Relaxed structures: NiPt

In NiPt, every Ni atom was replaced by Co, Cu or Pd. Each began in the structure of NiPt, and the atoms and the lattice relaxed within its symmetry.

PdPt (R-3m), relaxed in PBEsol (VASP):
{"group": "R-3m", "cell": {"a": 2.748, "c": 13.512}, "sites": [["Pd", "3b", 0, 0, 0.5], ["Pt", "3a", 0, 0, 0]]}

CuPt (R-3m), held on the lattice of NiPt, relaxed in PBEsol (VASP):
{"group": "R-3m", "cell": {"a": 2.679, "c": 12.552}, "sites": [["Cu", "3b", 0, 0, 0.5], ["Pt", "3a", 0, 0, 0]]}
